Trigonal SnGe2Sb2Se6 from first principles

SnGe2Sb2Se6 was derived from SnGe2Sb2Te6 (R3m; itself made from Ge3Sb2Te6 by substitution) by replacing Te by Se.

How was it computed?
The geometry is from r2SCAN+rVV10 (VASP, 500 eV cutoff) under symmetry constraints. Values from rev-vdW-DF2 (VASP) follow a separate relaxation.

Computing times, on virtual CPUs of a shared Intel Xeon server
Method | k-points | One run
r2SCAN+rVV10 (VASP) | 9×9×9 | 4.6 min on 16 CPUs
rev-vdW-DF2 (VASP) | 9×9×9 | 3.8 min on 16 CPUs
MS2 (VASP) | 9×9×9 | 27 min on 12 CPUs
One run is the wall time to compute the 11-atom cell from scratch, at fixed geometry with those k-points, plus any analysis of its bands, orbitals and charges, which differs between methods.

The density of states is a broadened average over interpolated bands, and can be 20% or more from the value at the Fermi level itself. A review of the runs doubts the density of states, as the average over energy may be far from the value at the Fermi level itself, and can even change the other way.

Where are the atoms?
The crystal is trigonal (R3m). Its primitive cell in extended XYZ format, in Å:
11
Lattice="1.9854 3.4388 0 -1.9854 3.4388 0 0 -2.2925 20.8602" pbc="T T T"
Ge 0 2.293 7.794
Ge 0 4.585 4.273
Sn 0 2.293 19.541
Sb 0 4.585 15.373
Sb 0 0 11.569
Se 0 2.293 13.456
Se 0 0 16.968
Se 0 0 6.511
Se 0 0 0.163
Se 0 4.585 9.961
Se 0 2.293 3.01

What does the calculation predict?
Property | Method and value
Formation energy (eV/atom) | r2SCAN+rVV10 gives −0.241, rev-vdW-DF2 gives −0.268
Volume per atom (Å³) | r2SCAN+rVV10 gives 25.89, rev-vdW-DF2 gives 25.97
Density of states within 0.4 eV of E_F (states/eV per atom) | r2SCAN+rVV10 gives 0.16, rev-vdW-DF2 gives 0.20

It has no band gap in r2SCAN+rVV10, and the states at the Fermi level are mainly Se p and Sb p.